Crystal record: FeNi3Si2 (P-3m1)

This crystal was derived from CoNi3Si2 (P-3m1; itself made from Ni2Si by substitution) by replacing Co by Pd, then replacing Pd by Fe.

The geometry is from PBE (VASP, 450 eV cutoff) under symmetry constraints. Single-point runs followed with LAK (VASP). Values from the machine-learned potential SevenNet-0 follow a separate relaxation.

Computing times, on virtual CPUs of a shared server
Method | k-points | One run
PBE (VASP) | 12×12×7 | 3.6 min on 4 CPUs
LAK (VASP) | 12×12×7 | 10 min on 12 CPUs
SevenNet-0 | n/a | under 1 s on 1 CPU
One run is the wall time to compute the 6-atom cell from scratch, at fixed geometry with those k-points, plus any analysis of its bands, orbitals and charges, which differs between methods.

A machine-learned potential finds that this structure, once disturbed, distorts and gains at least 47 meV per atom. The density of states is a broadened average over interpolated bands, and can be 20% or more from the value at the Fermi level itself. The spins were started parallel, and another order may lie lower.

The crystal is trigonal (P-3m1). Its primitive cell in extended XYZ format, in Å:
6
Lattice="3.895 0 0 -1.9475 3.3732 0 0 0 5.0038" pbc="T T T"
Si 1.948 1.124 1.375
Si 0 2.249 3.629
Fe 0 0 2.502
Ni 0 2.249 1.147
Ni 1.948 1.124 3.857
Ni 0 0 0

Property | PBE | SevenNet-0 | LAK
Formation energy (eV/atom) | −0.439 | −0.459 | n/a
Spin moment per atom (μB) | 0.17 | n/a | 0.42
Volume per atom (Å³) | 10.96 | 10.85 | n/a
Density of states at E_F (states/eV per atom) | 0.57 | n/a | 0.62

It has no band gap in PBE, and the states at the Fermi level are mainly Ni d and Fe d.

At 0 K, SevenNet-0 finds it unstable against strain.